Crystal record: InWO3 (Pm-3m)

This crystal was modelled from LiOsO3 (R-3c) by replacing Os by W, then replacing Li by In.

PBEsol: plane-wave DFT, gave the structure
PET-MAD-S 1.6: machine-learned potential, relaxed for itself

Computing times, on virtual CPUs of a shared Intel Xeon (Granite Rapids) server
Method | k-points | One run
PBEsol | 7×7×7 | 25 s on 1 CPU
r2SCAN | 7×7×7 | 12 s on 1 CPU
PET-MAD-S 1.6 | n/a | under 1 s on 1 CPU
One run is the wall time to compute the 10-atom cell from scratch, at fixed geometry with those k-points, plus any analysis of its bands, orbitals and charges, which differs between methods.

A machine-learned potential finds that this structure, once disturbed, distorts and gains at least 8 meV per atom. The density of states is a broadened average over interpolated bands, and can be 20% or more from the value at the Fermi level itself. The orbitals' densities at the program's own Fermi level add up to more than the PBEsol density of states. Two such values in three are over 10% too low, and some by half.

The crystal is cubic, Pm-3m (No. 221), with a = 3.962 Å. Its sites are In 1b (1/2, 1/2, 1/2); O 3d (0, 0, 1/2); W 1a (0, 0, 0).

Formation energy (eV/atom): PBEsol gives −1.621
Volume per atom (Å³): PBEsol gives 12.43, PET-MAD-S 1.6 gives 12.53
Bulk modulus (GPa): PBEsol gives 219, PET-MAD-S 1.6 gives 223
Density of states within 0.4 eV of E_F (states/eV per atom): PBEsol gives 0.25
Shear modulus (GPa): PBEsol gives 96, PET-MAD-S 1.6 gives 98
Debye temperature from elasticity (K): PBEsol gives 463, PET-MAD-S 1.6 gives 468

It has no band gap in PBEsol, and the states at the Fermi level are mainly W d and O p.

At 0 K, PBEsol finds no imaginary vibration at the zone centre.